Relaxed structures: La2PdAuAg4

The Pd and Au atoms of La2PdAuAg4 were arranged in different patterns on the sites that they share. All patterns used one cell of 24 atoms with 6 of these sites, and the atoms and the lattice relaxed.

La2PdAuAg4 (P1), relaxed in r2SCAN:
24
Lattice="-5.9388 -4.0287 -3.5204 6.002 -4.1461 3.5194 -5.9774 0.06 7.0516" pbc="T T T"
Ag -2.953 -4.058 -1.396
Ag -5.939 -4.025 -1.329
Ag -1.466 -6.377 0.045
La -1.442 -1.638 -0.017
Au -2.956 -4.059 1.443
Au -8.929 -4 1.447
Pd 0.029 -4.088 1.458
Pd -5.944 -4.029 1.462
La -7.385 -5.666 3.511
La -1.413 -5.725 3.507
La -4.502 -2.391 3.504
La 1.471 -2.45 3.5
Ag 1.559 -5.885 3.563
Ag -4.414 -5.826 3.567
Ag -1.5 -2.289 3.569
Ag -7.473 -2.23 3.573
Ag 3.015 -4.117 5.648
Ag -2.957 -4.057 5.652
Ag 0.029 -4.084 5.715
Ag -5.943 -4.024 5.719
La -4.473 -6.478 7.027
Ag -4.448 -1.738 7.091
Au -2.961 -4.058 8.49
Pd 0.025 -4.088 8.506

La2PdAuAg4 (P1), relaxed in PBEsol:
24
Lattice="-5.8472 -3.992 -3.4675 5.8966 -4.0892 3.4662 -5.8836 0.0502 6.9534" pbc="T T T"
Ag -2.91 -4.018 -1.378
Ag -5.847 -3.987 -1.318
Ag -1.454 -6.314 0.042
La -1.419 -1.632 -0.009
Au -8.792 -3.966 1.433
Pd -5.855 -3.994 1.446
Au -2.916 -4.016 1.427
Pd 0.021 -4.043 1.439
Ag -4.352 -5.757 3.515
Ag 1.524 -5.807 3.508
La -1.399 -5.672 3.464
La -7.274 -5.623 3.47
La -4.436 -2.36 3.462
La 1.44 -2.409 3.456
Ag -1.483 -2.273 3.516
Ag -7.359 -2.224 3.523
Ag 2.958 -4.066 5.563
Ag -5.855 -3.986 5.629
Ag -2.917 -4.017 5.569
Ag 0.021 -4.035 5.622
La -4.415 -6.4 6.935
Ag -4.38 -1.716 6.989
Au -2.924 -4.015 8.373
Pd 0.013 -4.042 8.386

La2PdAuAg4 (P1), P1 order with 67% unlike pairs, relaxed in PBEsol:
24
Lattice="-5.9053 -3.9788 -3.4706 5.8534 -4.0908 3.4634 -5.8926 0.0655 6.9587" pbc="T T T"
Ag -2.95 -4.008 -1.361
Ag -5.922 -3.985 -1.327
La -1.473 -1.572 -0.082
Ag -1.515 -6.339 0.004
Au -2.987 -3.995 1.435
Au -0.022 -4.032 1.431
Au -8.851 -3.972 1.455
Pd -5.918 -3.994 1.459
Ag 1.432 -5.804 3.517
Ag -4.443 -5.739 3.525
La -1.507 -5.689 3.515
La -7.371 -5.634 3.506
La 1.456 -2.394 3.471
La -4.47 -2.346 3.475
Ag -7.39 -2.165 3.54
Ag -1.495 -2.264 3.555
Ag 2.91 -4.079 5.581
Ag -5.913 -3.966 5.606
Ag -2.98 -3.995 5.611
Ag -0.022 -4.02 5.611
La -4.472 -6.377 6.958
Ag -4.425 -1.696 7.013
Pd -2.979 -3.973 8.387
Pd -0.029 -4.013 8.382

La2PdAuAg4 (P1), P1 order with 33% unlike pairs, unstable to distortion according to a learned potential, relaxed in r2SCAN:
24
Lattice="-6.0783 -3.9952 -3.5413 6.0376 -4.132 3.5393 -6.0202 0.0707 7.0156" pbc="T T T"
Ag -6.066 -3.989 -1.366
Ag -3.048 -4.019 -1.387
La -1.482 -1.642 -0.008
Ag -1.541 -6.371 0.051
Pd -9.094 -3.979 1.416
Pd -6.132 -3.93 1.433
Au 0.015 -4.103 1.455
Au -3.137 -4.045 1.457
La -7.552 -5.57 3.42
La -1.546 -5.722 3.545
La 1.495 -2.428 3.533
La -4.57 -2.334 3.529
Ag -7.562 -2.207 3.506
Ag 1.503 -5.857 3.607
Ag -4.555 -5.839 3.578
Ag -1.521 -2.211 3.602
Ag -0.015 -4.059 5.702
Ag 3.022 -4.108 5.686
Ag -6.053 -4.037 5.653
Ag -3.031 -3.999 5.652
La -4.524 -6.469 6.957
Ag -4.501 -1.685 7.028
Pd 0.066 -4.08 8.502
Au -2.897 -3.998 8.47

La2PdAuAg4 (P1), P1 order with 33% unlike pairs, unstable to distortion according to a learned potential, relaxed in PBEsol:
24
Lattice="-5.9281 -3.9655 -3.4772 5.8826 -4.0945 3.4776 -5.8963 0.0638 6.9383" pbc="T T T"
Ag -2.977 -3.991 -1.357
Ag -5.918 -3.959 -1.336
Ag -1.514 -6.324 0.043
La -1.454 -1.616 -0.017
Au -0.017 -4.063 1.446
Pd -8.879 -3.95 1.419
Pd -5.917 -3.948 1.443
Au -2.992 -3.996 1.462
La -7.397 -5.548 3.406
Ag -4.458 -5.763 3.532
Ag 1.459 -5.798 3.549
La -1.507 -5.713 3.538
La 1.45 -2.383 3.509
La -4.466 -2.305 3.496
Ag -7.399 -2.209 3.488
Ag -1.496 -2.221 3.55
Ag 2.938 -4.074 5.6
Ag -5.926 -3.99 5.587
Ag -2.98 -3.987 5.574
Ag -0.023 -4.019 5.618
La -4.454 -6.422 6.87
Ag -4.421 -1.669 6.951
Au -2.936 -3.977 8.362
Pd -0.016 -4.027 8.38
